MgCdZn2S4 (Pm)

The starting structure is that of ZnS (F-43m), with 1/4 of the Zn replaced by Cd and 1/4 of the Zn replaced by Mg in one ordered arrangement.

How was it computed?
Structure relaxed by PBE in the program VASP. Also run on that structure: the hybrid HSE06@PBE (GPAW). Relaxed separately: the machine-learned potential PET-MAD-S 1.6.

Computing times, on virtual CPUs of a shared server
Method | k-points | One run
PBE (VASP) | 5×6×3 | not given
GLLB-SC (GPAW) | 5×6×3 | 98 s on 2 CPUs
HSE06@PBE (GPAW) | 3×4×2 | 3.4 min on 2 CPUs
PET-MAD-S 1.6 | n/a | under 1 s on 1 CPU
One run is the wall time to compute the 8-atom cell from scratch, at fixed geometry with those k-points, plus any analysis of its bands, orbitals and charges, which differs between methods.

The formation energy's elemental references include the S8 molecule.

Where are the atoms?
{"space_group": "Pm (No. 6)", "abc_angstrom": [5.613, 3.967, 7.993], "angles": [90, 90.02, 90], "sites": [["Mg", "1b", 0.5012, 0.5, 0.74], ["S", "1b", 0.2819, 0.5, 0.0064], ["S", "1a", 0.7553, 0, 0.7353], ["S", "1b", 0.2354, 0.5, 0.4925], ["S", "1a", 0.7327, 0, 0.2655], ["Zn", "1a", 0.9984, 0, 0.4948], ["Zn", "1b", 0.4971, 0.5, 0.2596], ["Cd", "1a", 0.9979, 0, 0.0059]]}

What does the calculation predict?
Property | Method and value
Band gap (eV) | PBE gives 1.92, HSE06@PBE gives 2.93
Formation energy (eV/atom) | PBE gives −0.904, PET-MAD-S 1.6 gives −1.126
Volume per atom (Å³) | PBE gives 22.25, PET-MAD-S 1.6 gives 21.65
Bulk modulus (GPa) | PET-MAD-S 1.6 gives 66
Harmonic-mean electron mass (m_e) | PBE gives 0.184

In PBE the gap is direct; the valence edge is mainly S p; the conduction edge is mainly S s and Zn s. Local-orbital PBE+D3(BJ) in the program CP2K has no result, as its relaxation didn't settle in 14 steps.

What is known of its stability?
At 0 K, PBE finds no imaginary vibration at the zone centre.